Relaxed structures: MnAgIn2Te4

Biaxial strain was applied to MnAgIn2Te4 in the (001) plane. Positive strain is tensile. The atoms and the rest of the lattice relaxed, so that the only stress is the imposed one.

MnAgIn2Te4 (I-42m), -3% biaxial strain in the (001) plane, spin-polarized, relaxed in PBEsol:
{"group": "I-42m", "cell": {"a": 6.291, "c": 13.088}, "sites": [["Ag", "2a", 0, 0, 0], ["In", "4d", 0, 0.5, 0.25], ["Mn", "2b", 0, 0, 0.5], ["Te", "8i", 0.2421, 0.2421, 0.6137]]}

MnAgIn2Te4 (I-42m), -1.5% biaxial strain in the (001) plane, spin-polarized, relaxed in PBEsol:
{"group": "I-42m", "cell": {"a": 6.389, "c": 12.812}, "sites": [["Ag", "2a", 0, 0, 0], ["In", "4d", 0, 0.5, 0.25], ["Mn", "2b", 0, 0, 0.5], ["Te", "8i", 0.2421, 0.2421, 0.6132]]}

MnAgIn2Te4 (I-42m), +1.5% biaxial strain in the (001) plane, spin-polarized, relaxed in PBEsol:
{"group": "I-42m", "cell": {"a": 6.583, "c": 12.237}, "sites": [["Ag", "2a", 0, 0, 0], ["In", "4d", 0, 0.5, 0.25], ["Mn", "2b", 0, 0, 0.5], ["Te", "8i", 0.2421, 0.2421, 0.612]]}

MnAgIn2Te4 (I-42m), +3% biaxial strain in the (001) plane, spin-polarized, relaxed in PBEsol:
{"group": "I-42m", "cell": {"a": 6.681, "c": 11.933}, "sites": [["Ag", "2a", 0, 0, 0], ["In", "4d", 0, 0.5, 0.25], ["Mn", "2b", 0, 0, 0.5], ["Te", "8i", 0.2421, 0.2421, 0.6114]]}

MnAgIn2Te4 (I-42m), +3% biaxial strain in the (001) plane, other dimensions held, spin-polarized, relaxed in PBEsol:
{"group": "I-42m", "cell": {"a": 6.681, "c": 12.53}, "sites": [["Ag", "2a", 0, 0, 0], ["In", "4d", 0, 0.5, 0.25], ["Mn", "2b", 0, 0, 0.5], ["Te", "8i", 0.2422, 0.2422, 0.6126]]}
